Computed properties of Al2PtPd (P4/mmm)

Al2PtPd was derived from Mg2PtPd (P4/mmm) by replacing Mg by Al.

The geometry is from PBEsol (our DFT code, 420 eV cutoff) under symmetry constraints. Values from the hybrid HSE06 (our DFT code) follow a separate relaxation.

Computing times, on virtual CPUs of a shared AMD EPYC server
Method | k-points | One run
PBEsol (our DFT code) | 12×12×5 | 15 s on 1 CPU
SCAN (VASP) | 12×12×5 | not given
TM (VASP) | 12×12×5 | not given
HSE06 (our DFT code) | 10×10×4 | 33 s on 2 CPUs
HSE12s (our DFT code) | 10×10×4 | 35 s on 2 CPUs
One run is the wall time to compute the 4-atom cell from scratch, at fixed geometry with those k-points, plus any analysis of its bands, orbitals and charges, which differs between methods.

The plasma energy is the unscreened one, from the bands' slopes on the Fermi surface, which was sampled on a fine grid of its own, and not on the k-mesh. It is not the plasmon's energy, which is shifted by transitions between bands. Among metals that have been measured, Drude fits to optical data mostly come within 10% of such values for simple and noble metals. They are up to about 40% lower for transition metals and their compounds, and lower still for strongly correlated ones. The mean over directions is a root mean square. Spin-orbit coupling can matter with Pt: in tests on metals with 5d elements, it lowered the plasma energy by 5% typically and 17% at most. The product ρλ of resistivity and mean free path follows from the Fermi surface alone, which was sampled on a fine grid of its own, and not on the k-mesh. It assumes one mean free path λ for all electrons, and gives neither ρ nor λ by itself. The smaller it is, the less resistivity a thin film's or wire's surfaces add. As a guide to real films it is rough: among metals that have been measured, fits to resistivity against thickness match it for some, and are larger for most, at times tenfold. The mean over directions is a harmonic one. Spin-orbit coupling can matter with Pt: in tests on W and Pt, it raised ρλ by 10 to 25%. HSE06 tends to make a metal's bands too wide and its moments too large, so a GGA is often nearer to measurement.

Method | Formation energy (eV/atom) | Volume per atom (Å³) | Drude plasma energy (mean over directions), in eV | Resistivity times mean free path, ρλ (mean over directions), in 10⁻¹⁶ Ω m²
PBEsol | −0.923 | 14.21 | 7.76 | 8.31
HSE06 | −1.083 | 14.30 | n/a | n/a

It has no band gap in PBEsol. It has none in HSE06 or HSE12s either.

At 0 K, PBEsol finds an imaginary vibration in a supercell of 128 atoms, which may only come from too few k-points, though PBEsol in the program VASP finds no imaginary vibration at the zone centre.

The crystal is tetragonal (P4/mmm). Its primitive cell in fractional coordinates:
a, b, c = 3.065, 3.065, 6.047 Å; α, β, γ = 90°, 90°, 90°
Al 0 0 0.2494
Al 0 0 0.7506
Pd 0.5 0.5 0
Pt 0.5 0.5 0.5